Computed properties of PdPtAs4 (C2)

This crystal was derived from PdAs2 (C2/c; itself made from NiP2 by substitution) by making a 2 + 2 superlattice of Pd and Pt (001) planes.

Structure relaxed by PBEsol in the program VASP. Also run on that structure: the hybrid HSE06@PBE (GPAW).

Computing times, on virtual CPUs of a shared server
Method | k-points | One run
PBEsol (VASP) | 6×6×3 | not given
HSE06@PBE (GPAW) | 3×3×2 | 3.9 min on 2 CPUs
One run is the wall time to compute the 12-atom cell from scratch, at fixed geometry with those k-points, plus any analysis of its bands, orbitals and charges, which differs between methods.

The HSE06@PBE k-mesh misses a band edge, which was reached by a step of 0.26 eV along the PBEsol bands. Spin-orbit coupling is left out of the properties listed below, though the crystal holds Pt. In PBEsol, the conduction edge lies off the points of symmetry and was only roughly located, which at times puts the electron mass 10% or more off. In PBEsol, the valence edge lies off the points of symmetry and was only roughly located, which at times puts the hole mass 10% or more off. A review of the runs doubts the band gap and harmonic-mean electron mass, as the k-points may have missed a band edge, or a crossing of bands. A review of the runs doubts the band gap from HSE06@PBE (GPAW), as the step to a band edge, which was taken from another method's bands, may not hold here.

Monoclinic, C2 (No. 5), with a = 7.106 Å, b = 6.189 Å, c = 10.648 Å, β = 94.1°
As 4c (0.094, 0.512, 0.2913), 4c (0.092, 0.010, 0.7925), 4c (0.157, 0.240, 0.4579), 4c (0.343, 0.238, 0.0418)
Pt 4c (0.125, 0.875, 0.3753)
Pd 4c (0.374, 0.875, 0.1257)

Property | Method and value
Band gap (eV) | PBEsol gives 0.51, HSE06@PBE gives 1.25
Formation energy (eV/atom) | PBEsol gives −0.312
Volume per atom (Å³) | PBEsol gives 19.46
Bulk modulus (GPa) | PBEsol gives 97
Harmonic-mean electron mass (m_e) | PBEsol gives 0.140
Harmonic-mean hole mass (m_e) | PBEsol gives 0.75
Shear modulus (GPa) | PBEsol gives 48
Debye temperature from elasticity (K) | PBEsol gives 292

In PBEsol the gap is indirect; the valence edge is mainly Pt d and Pd d.

At 0 K, PBEsol finds no imaginary vibration at the zone centre.